Relaxed structures: Ni8Ge3Si

In Ni8Ge3Si, every Ni atom was replaced by Pd or Pt. Each began in the structure of Ni8Ge3Si, and the atoms and the lattice relaxed within its symmetry.

Pd8Ge3Si (Pmm2), held on the lattice of Ni8Ge3Si, relaxed in r2SCAN (VASP):
{"group": "Pmm2", "cell": {"a": 3.956, "b": 5.011, "c": 6.844}, "sites": [["Ge", "1a", 0, 0, 0.3324], ["Ge", "1c", 0.5, 0, 0.8334], ["Ge", "1d", 0.5, 0.5, 0.1657], ["Pd", "1a", 0, 0, 0.6656], ["Pd", "1b", 0, 0.5, 0.3388], ["Pd", "1c", 0.5, 0, 0.1671], ["Pd", "1d", 0.5, 0.5, 0.8289], ["Pd", "2g", 0, 0.2513, 0.9982], ["Pd", "2h", 0.5, 0.2507, 0.5015], ["Si", "1b", 0, 0.5, 0.6686]]}

Pd8Ge3Si (Pmm2), held on the lattice of Ni8Ge3Si, relaxed in PBEsol (VASP):
{"group": "Pmm2", "cell": {"a": 3.949, "b": 4.991, "c": 6.84}, "sites": [["Ge", "1a", 0, 0, 0.3327], ["Ge", "1c", 0.5, 0, 0.8338], ["Ge", "1d", 0.5, 0.5, 0.1653], ["Pd", "1a", 0, 0, 0.6657], ["Pd", "1b", 0, 0.5, 0.3388], ["Pd", "1c", 0.5, 0, 0.1673], ["Pd", "1d", 0.5, 0.5, 0.8286], ["Pd", "2g", 0, 0.2513, 0.9982], ["Pd", "2h", 0.5, 0.2507, 0.5015], ["Si", "1b", 0, 0.5, 0.6684]]}
